Relaxed structures: Hf2ZrRh

In Hf2ZrRh, every Rh atom was replaced by Ni, Cu or Pt. Each began in the structure of Hf2ZrRh, and the atoms and the lattice relaxed within its symmetry.

Hf2ZrRh (P4/mmm), relaxed in LDA (GPAW):
{"group": "P4/mmm", "cell": {"a": 3.225, "c": 7.154}, "sites": [["Hf", "2g", 0, 0, 0.2798], ["Rh", "1d", 0.5, 0.5, 0.5], ["Zr", "1c", 0.5, 0.5, 0]]}

Hf2ZrNi (P4/mmm), relaxed in LDA (GPAW):
{"group": "P4/mmm", "cell": {"a": 3.129, "c": 7.307}, "sites": [["Hf", "2g", 0, 0, 0.2883], ["Ni", "1d", 0.5, 0.5, 0.5], ["Zr", "1c", 0.5, 0.5, 0]]}

Hf2ZrNi (P4/mmm), relaxed in rSCAN (VASP):
{"group": "P4/mmm", "cell": {"a": 3.182, "c": 7.459}, "sites": [["Hf", "2g", 0, 0, 0.2895], ["Ni", "1d", 0.5, 0.5, 0.5], ["Zr", "1c", 0.5, 0.5, 0]]}

Hf2ZrCu (P4/mmm), relaxed in PBEsol (our DFT code):
{"group": "P4/mmm", "cell": {"a": 3.135, "c": 7.76}, "sites": [["Cu", "1d", 0.5, 0.5, 0.5], ["Hf", "2g", 0, 0, 0.2805], ["Zr", "1c", 0.5, 0.5, 0]]}

Hf2ZrCu (P4/mmm), relaxed in LDA (GPAW):
{"group": "P4/mmm", "cell": {"a": 3.102, "c": 7.667}, "sites": [["Cu", "1d", 0.5, 0.5, 0.5], ["Hf", "2g", 0, 0, 0.2806], ["Zr", "1c", 0.5, 0.5, 0]]}

Hf2ZrCu (P4/mmm), relaxed in rSCAN (VASP):
{"group": "P4/mmm", "cell": {"a": 3.162, "c": 7.819}, "sites": [["Cu", "1d", 0.5, 0.5, 0.5], ["Hf", "2g", 0, 0, 0.282], ["Zr", "1c", 0.5, 0.5, 0]]}

Hf2ZrPt (P4/mmm), relaxed in PBEsol (our DFT code):
{"group": "P4/mmm", "cell": {"a": 3.301, "c": 7.197}, "sites": [["Hf", "2g", 0, 0, 0.2758], ["Pt", "1d", 0.5, 0.5, 0.5], ["Zr", "1c", 0.5, 0.5, 0]]}

Hf2ZrPt (P4/mmm), relaxed in LDA (GPAW):
{"group": "P4/mmm", "cell": {"a": 3.276, "c": 7.091}, "sites": [["Hf", "2g", 0, 0, 0.2748], ["Pt", "1d", 0.5, 0.5, 0.5], ["Zr", "1c", 0.5, 0.5, 0]]}

Hf2ZrPt (P4/mmm), relaxed in rSCAN (VASP):
{"group": "P4/mmm", "cell": {"a": 3.315, "c": 7.291}, "sites": [["Hf", "2g", 0, 0, 0.2772], ["Pt", "1d", 0.5, 0.5, 0.5], ["Zr", "1c", 0.5, 0.5, 0]]}
